Relaxed structures: Sr3SeF3

One point defect at a time was put into Sr3SeF3: F vacancy; Se interstitial. The perfect cell has 28 atoms. Its lattice was held, and the atoms relaxed.

Sr3SeF3 (R-3), relaxed in HSE06:
{"group": "R-3", "cell": {"a": 7.305, "c": 21.1}, "sites": [["F", "18f", 0.0007, 0.6682, 0.2056], ["Se", "6c", 0, 0, 0.3334], ["Sr", "18f", 0.0003, 0.673, 0.0878]]}

A neutral F vacancy in Sr3SeF3 (R-3), 28-atom cell, spin-polarized, relaxed in HSE06:
27
Lattice="3.6526 -6.3265 0 7.3053 0 0 0 4.2177 14.0664" pbc="T T T"
Sr 8.446 -1.973 1.838
Sr 4.927 -4.232 1.873
Sr 4.855 -0.057 1.87
F 6.071 -2.119 2.687
F 2.455 0.015 2.687
F 8.52 -2.084 4.337
F 4.885 -4.209 4.358
F 4.862 -0.014 4.36
Sr 9.681 -4.217 5.214
Sr 6.107 -2.138 5.179
Sr 2.447 0.036 5.18
Se 3.655 -2.109 7.041
Se 7.307 -0.002 7.046
Sr 8.504 -2.15 8.883
Sr 4.846 0.036 8.883
Sr 1.269 2.103 8.884
F 6.087 -2.106 9.723
F 2.437 -0.017 9.735
F 6.099 2.105 9.723
F 8.519 -2.125 11.371
F 4.876 0.001 11.371
F 1.233 2.096 11.366
Sr 6.066 -2.114 12.19
Sr 2.46 -0.046 12.217
Sr 6.106 2.123 12.189
Se 7.32 0.003 14.05
Se 3.642 2.096 14.054

A neutral F vacancy in Sr3SeF3 (R-3), 28-atom cell, spin-polarized, relaxed in PBEsol:
27
Lattice="3.61 -6.2526 0 7.2199 0 0 0 4.1684 13.9515" pbc="T T T"
Sr 8.348 -1.954 1.826
Sr 4.874 -4.183 1.861
Sr 4.796 -0.058 1.857
F 6.001 -2.09 2.659
F 2.423 0.013 2.659
F 4.819 -4.159 4.327
F 8.424 -2.062 4.307
F 4.808 -0.01 4.329
Sr 6.034 -2.11 5.132
Sr 2.416 0.034 5.133
Sr 9.568 -4.167 5.163
Se 3.612 -2.083 6.981
Se 7.221 -0.001 6.988
Sr 8.407 -2.123 8.815
Sr 4.791 0.033 8.816
Sr 1.251 2.081 8.817
F 6.015 -2.079 9.636
F 2.406 -0.017 9.645
F 6.03 2.08 9.635
F 8.419 -2.099 11.286
F 4.82 0.001 11.286
F 1.218 2.07 11.283
Sr 5.997 -2.091 12.09
Sr 2.431 -0.043 12.111
Sr 6.033 2.097 12.09
Se 7.239 0.002 13.936
Se 3.599 2.067 13.942

A neutral F vacancy in Sr3SeF3 (R-3), 28-atom cell, spin-polarized, relaxed in r2SCAN:
27
Lattice="3.6413 -6.307 0 7.2827 0 0 0 4.2047 14.0606" pbc="T T T"
Sr 4.913 -4.219 1.884
Sr 8.421 -1.967 1.855
Sr 4.841 -0.056 1.883
F 6.05 -2.123 2.686
F 2.461 0.018 2.687
F 8.501 -2.05 4.341
F 4.854 -4.196 4.359
F 4.856 -0.039 4.362
Sr 9.651 -4.203 5.187
Sr 6.091 -2.133 5.168
Sr 2.443 0.04 5.17
Se 3.642 -2.104 7.037
Se 7.283 0.001 7.043
Sr 8.473 -2.148 8.887
Sr 4.828 0.041 8.888
Sr 1.268 2.096 8.89
F 6.052 -2.08 9.718
F 2.418 -0.039 9.73
F 6.101 2.101 9.718
F 8.478 -2.122 11.366
F 4.863 0.015 11.366
F 1.239 2.077 11.362
Sr 6.045 -2.107 12.173
Sr 2.451 -0.046 12.199
Sr 6.087 2.118 12.173
Se 7.296 0.003 14.04
Se 3.631 2.091 14.048

A neutral Se interstitial in Sr3SeF3 (R-3), 28-atom cell, relaxed in HSE06:
{"group": "R-3", "cell": {"a": 7.305, "c": 42.199}, "sites": [["F", "18f", 0, 0.6661, 0.9366], ["F", "18f", 0.0001, 0.6675, 0.1023], ["Se", "3b", 0, 0, 0.5], ["Se", "6c", 0, 0, 0.1667], ["Se", "6c", 0, 0, "1/3"], ["Sr", "18f", 0, 0.673, 0.0436], ["Sr", "18f", 0.0001, 0.6664, 0.8777]]}

A neutral Se interstitial in Sr3SeF3 (R-3), 28-atom cell, relaxed in PBEsol:
{"group": "R-3", "cell": {"a": 7.22, "c": 41.854}, "sites": [["F", "18f", 0, 0.6655, 0.9368], ["F", "18f", 0.0001, 0.6675, 0.1024], ["Se", "3b", 0, 0, 0.5], ["Se", "6c", 0, 0, 0.1667], ["Se", "6c", 0, 0, 0.3333], ["Sr", "18f", 0, 0.6729, 0.0437], ["Sr", "18f", 0.0001, 0.6665, 0.8777]]}

A neutral Se interstitial in Sr3SeF3 (R-3), 28-atom cell, relaxed in r2SCAN:
{"group": "R-3", "cell": {"a": 7.283, "c": 42.182}, "sites": [["F", "18f", 0, 0.665, 0.9366], ["F", "18f", 0.0001, 0.6678, 0.1023], ["Se", "3b", 0, 0, 0.5], ["Se", "6c", 0, 0, 0.1667], ["Se", "6c", 0, 0, "1/3"], ["Sr", "18f", 0, 0.6731, 0.0438], ["Sr", "18f", 0.0001, 0.6664, 0.8778]]}
